Gd2SCl4 (C2/c)

The starting structure is Materials Project mp-865182.

Method
VASP relaxed the atoms and the lattice in PBE+U, with PBE PAW potentials (S, Cl, Gd), a 520 eV cutoff, Gaussian smearing of 0.05 eV, U = 6 eV on Gd f and 4×4×3 k-points along the computed cell's own vectors. The spins are collinear and spin–orbit coupling is left out, so no moment has an orbital part. An atom's moment is the part within a sphere round it, so the atoms' moments needn't add up to the cell's. In a test, a search of spin orders like the one below ended with antiparallel spins for three in four known antiferromagnets, and with parallel ones for seven in eight ferromagnets.

Computing times, on virtual CPUs of a shared Intel Xeon server
Method | k-points | Work | Runs | Total CPU time
PBE+U (VASP) | 4×4×3 | 1 cell of 14 atoms, relaxed | 6 | 11 h
A total includes any relaxation, mostly from another method's geometry, and further runs for band edges, spin states, other properties or references, whose cells and meshes can differ.

The PBE+U formation energy is against the pure elements, each relaxed by the same method. It includes the fitted corrections of Wang et al. (2021) that the Materials Project uses: −0.503 eV for each S and −0.614 eV for each Cl. In a test on known compounds, such values lay typically 0.05 eV per atom from measured enthalpies, and over 0.18 in one case of ten. It doesn't show whether the crystal is stable against other compounds.

Results
Property | Method and value
Net spin moment of the 14-atom cell | PBE+U gives 28.00 μB
Formation energy | PBE+U gives −2.638 eV/atom
Volume | PBE+U gives 24.45 Å³ per atom

In PBE+U the state given has parallel spins, and a gap at the computed k-points. Its spins started with sizes of 7 μB on Gd. The crystal was first relaxed from a start with parallel spins, and two other patterns of signs were then tried at that geometry. The first state is the one given. The nearest other had antiparallel spins that cancel, and lay within 1 meV per atom of Gd of it, above or below. So small a difference leaves the true order open. The relaxation kept the symmetry of the atoms and their starting spins. Any distortions of under 0.02 Å were then averaged out.

Structure
The crystal is monoclinic (C2/c). Its 14-atom cell in JSON:
{"lattice_angstrom": [[7.7146, -3.2127, 0.003], [7.7146, 3.2127, 0.003], [-0.9754, 0.0, 6.9056]], "species": ["S", "S", "Cl", "Cl", "Cl", "Cl", "Cl", "Cl", "Cl", "Cl", "Gd", "Gd", "Gd", "Gd"], "fractional": [[0.9381, 0.0619, 0.75], [0.0619, 0.9381, 0.25], [0.3118, 0.5085, 0.5792], [0.5085, 0.3118, 0.0792], [0.7038, 0.8599, 0.6782], [0.8599, 0.7038, 0.1782], [0.1401, 0.2962, 0.8218], [0.2962, 0.1401, 0.3218], [0.4915, 0.6882, 0.9208], [0.6882, 0.4915, 0.4208], [0.0978, 0.6877, 0.9229], [0.6877, 0.0978, 0.4229], [0.9022, 0.3123, 0.0771], [0.3123, 0.9022, 0.5771]]}

Spin moments in μB, in the same order of atoms:
PBE+U: −0.05 −0.05 −0.02 −0.02 −0.02 −0.02 −0.02 −0.02 −0.02 −0.02 6.86 6.86 6.86 6.86